LaMn2Rh (Ama2)

The starting structure is that of LaRh3 (P63/mmc), with the Rh on one of its sites replaced by Mn.

Method
VASP relaxed the atoms and the lattice in PBE, with PBE PAW potentials (Mn_pv, Rh_pv, La), a 520 eV cutoff, Gaussian smearing of 0.1 eV and 6×6×2 k-points along the computed cell's own vectors. The spins are collinear and spin–orbit coupling is left out, so no moment has an orbital part. An atom's moment is the part within a sphere round it, so the atoms' moments needn't add up to the cell's. In a test, such moments on V to Ni lay typically 0.2 to 0.4 μB from measured ordered moments. In a test, a search of spin orders like the one below ended with antiparallel spins for three in four known antiferromagnets, and with parallel ones for seven in eight ferromagnets.

Computing times, on virtual CPUs of a shared server
Method | k-points | Work | Runs | Total CPU time
PBE (VASP) | 6×6×2 | 1 cell of 24 atoms, relaxed | 12 | 40 h
A total includes any relaxation, mostly from another method's geometry, and further runs for band edges, spin states, other properties or references, whose cells and meshes can differ.

The relaxed crystal lies within 0.1 Å of the higher symmetry Cmcm. In a test of crystals so near a higher symmetry, about one in twenty had stopped over 1 meV per atom short of its minimum. The PBE formation energy is against the pure elements, each relaxed by the same method, and has no fitted corrections. In a test on known compounds, such values lay typically 0.05 eV per atom from measured enthalpies, and over 0.18 in one case of ten. It doesn't show whether the crystal is stable against other compounds.

Structure
The crystal is orthorhombic (Ama2). Its 24-atom cell in JSON:
{"lattice_angstrom": [[5.4372, 0.1368, 0.0], [-2.6001, 4.5035, 0.0], [0.0, 0.0, 17.852]], "species": ["Mn", "Mn", "Mn", "Mn", "Mn", "Mn", "Mn", "Mn", "Mn", "Mn", "Mn", "Mn", "Rh", "Rh", "Rh", "Rh", "Rh", "Rh", "La", "La", "La", "La", "La", "La"], "fractional": [[0.3246, 0.1602, 0.637], [0.6754, 0.8356, 0.137], [0.8264, 0.1608, 0.6282], [0.8293, 0.6643, 0.6282], [0.1736, 0.3344, 0.1282], [0.1707, 0.835, 0.1282], [0.6754, 0.8356, 0.363], [0.1736, 0.3344, 0.3718], [0.1707, 0.835, 0.3718], [0.8264, 0.1608, 0.8718], [0.8293, 0.6643, 0.8718], [0.3246, 0.1602, 0.863], [0.9451, 0.9746, 0.75], [0.0549, 0.0295, 0.25], [0.6995, 0.3507, 0.75], [0.3005, 0.6513, 0.25], [0.0, 0.0047, 0.5], [0.0, 0.0047, 0.0], [0.6722, 0.3382, 0.0359], [0.3278, 0.666, 0.5359], [0.3278, 0.666, 0.9641], [0.6722, 0.3382, 0.4641], [0.6768, 0.3362, 0.25], [0.3232, 0.6594, 0.75]]}

Spin moments in μB, in the same order of atoms:
PBE: −3.31 −3.31 −3.08 3.20 −3.08 3.20 3.31 3.08 −3.20 3.08 −3.20 3.31 0.00 0.00 0.00 0.00 0.00 0.00 0.04 0.04 −0.04 −0.04 0.00 0.00

Results
Property | Method and value
Net spin moment of the 24-atom cell | PBE gives 0.01 μB
Formation energy | PBE gives −0.118 eV/atom
Volume | PBE gives 18.48 Å³ per atom

In PBE the state given has antiparallel spins that cancel, and no gap or one of under 0.1 eV. Its spins started with sizes of 4 μB on Mn. The crystal was first relaxed from a start with parallel spins, and two other patterns of signs were then tried at that geometry. The lower lay 82 meV per atom of Mn below the first state, so it was relaxed in its turn and is the one given. The first had parallel spins, with a net moment of 40.02 μB for this cell. An order that wasn't tried may lie lower. The relaxation kept the symmetry of the atoms and their starting spins. Any distortions of under 0.02 Å were then averaged out. The crystal started in the space group P63/mmc and ended in Ama2. That change may belong to this one state at 0 K, and need not be seen in a sample.